Relaxed structures: Cd2HgS2Te

In Cd2HgS2Te, a fraction x of the Te atoms was replaced by Se. Every composition used one cell of 12 atoms with 2 of these sites, and the atoms and the lattice relaxed.

Cd2HgS2Te (Cm), relaxed in LDA (CP2K):
{"group": "Cm", "cell": {"a": 14.134, "b": 4.258, "c": 6.002, "beta": 115.12}, "sites": [["Cd", "2a", 0.1665, 0.5, 0.7048], ["Cd", "2a", 0.346, 0, 0.3268], ["Hg", "2a", 0.4881, 0.5, 0.9712], ["S", "2a", 0.3357, 0.5, 0.0878], ["S", "2a", 0.4967, 0, 0.7462], ["Te", "2a", 0.1673, 0, 0.4132]]}

Cd4Hg2S4TeSe (P1), relaxed in LDA (CP2K):
12
Lattice="-2.5313 4.2157 5.3729 2.5305 4.2129 -5.3711 -4.4537 -2.1079 -5.3842" pbc="T T T"
Cd -1.352 4.126 -7.023
S 0.021 4.215 -4.903
Cd -0.436 2.103 -3.604
Se -3.172 6.33 -3.157
Te -3.162 2.105 -3.147
Cd -3.868 4.309 -1.671
S 0.591 6.321 -1.37
S 0.631 2.105 -1.341
Hg -0.033 0 -0.078
Hg -0.112 4.212 -0.145
S -2.554 4.208 0.462
Cd -3.108 2.105 1.765

Cd2HgS2Se (Cm), relaxed in HSE06 (our DFT code):
{"group": "Cm", "cell": {"a": 14.032, "b": 4.233, "c": 5.976, "beta": 115.2}, "sites": [["Cd", "2a", 0.1666, 0.5, 0.6523], ["Cd", "2a", 0.3384, 0, 0.3464], ["Hg", "2a", 0.4951, 0.5, 0.0011], ["S", "2a", 0.3336, 0.5, 0.5816], ["S", "2a", 0.4987, 0, 0.2503], ["Se", "2a", 0.1675, 0, 0.9183]]}

Cd2HgS2Se (Cm), relaxed in PBEsol (our DFT code) (doubtful: it relaxed to a cell whose proportions differ from the given one's by over 8%):
{"group": "Cm", "cell": {"a": 13.896, "b": 4.193, "c": 5.919, "beta": 115.19}, "sites": [["Cd", "2a", 0.1669, 0.5, 0.6521], ["Cd", "2a", 0.3385, 0, 0.3465], ["Hg", "2a", 0.4947, 0.5, 0.0015], ["S", "2a", 0.3335, 0.5, 0.5805], ["S", "2a", 0.4989, 0, 0.2512], ["Se", "2a", 0.1677, 0, 0.9182]]}

Cd2HgS2Se (Cm), relaxed in LDA (CP2K):
{"group": "Cm", "cell": {"a": 13.81, "b": 4.168, "c": 5.88, "beta": 115.17}, "sites": [["Cd", "2a", 0.1671, 0.5, 0.6804], ["Cd", "2a", 0.3383, 0, 0.3315], ["Hg", "2a", 0.4945, 0.5, 0.9875], ["S", "2a", 0.3337, 0.5, 0.0864], ["S", "2a", 0.4992, 0, 0.7482], ["Se", "2a", 0.1672, 0, 0.416]]}
